Relaxed structures: TiSi

One point defect at a time was put into TiSi: Si vacancy; Ti vacancy; H interstitial. The perfect cell has 32 atoms. Its lattice was held, and the atoms relaxed.

A neutral H interstitial in TiSi (Pnma), 32-atom cell, relaxed in PBE:
33
Lattice="-6.5339 0 -5.0083 6.5339 0 -5.0083 0 -7.2965 -5.0083" pbc="T T T"
Si 0.29 -6.38 -11.794
Si -2.975 -6.391 -10.756
Si 3.544 -6.419 -10.71
Ti -1.157 -4.56 -10.655
Ti -5.388 -6.386 -9.372
Ti 1.158 -6.405 -9.38
Ti 1.158 -2.716 -9.38
Si -3.59 -4.56 -9.346
Si 2.981 -4.56 -9.296
Si -0.222 -4.56 -8.28
Ti 4.416 -6.391 -8.157
Si 6.236 -4.56 -8.247
Ti 4.416 -2.729 -8.157
Si -0.296 -0.917 -8.238
Ti -2.118 -6.339 -8.148
Ti -2.118 -2.782 -8.148
H -2.443 -4.56 -7.224
Ti -4.384 -4.56 -6.884
Ti 2.127 -4.56 -6.882
Ti -4.421 -0.915 -6.864
Ti 2.113 -0.909 -6.864
Si 0.292 -6.38 -6.783
Si -6.244 -2.741 -6.786
Si 0.292 -2.741 -6.783
Ti -1.166 -4.56 -5.673
Si -2.989 -2.702 -5.702
Si 3.559 -2.729 -5.747
Ti -1.145 -0.912 -5.652
Ti 5.389 -0.912 -5.652
Ti 1.145 -2.735 -4.364
Si -3.553 -0.888 -4.26
Si 2.981 -0.936 -4.26
Si -0.296 -0.907 -3.23
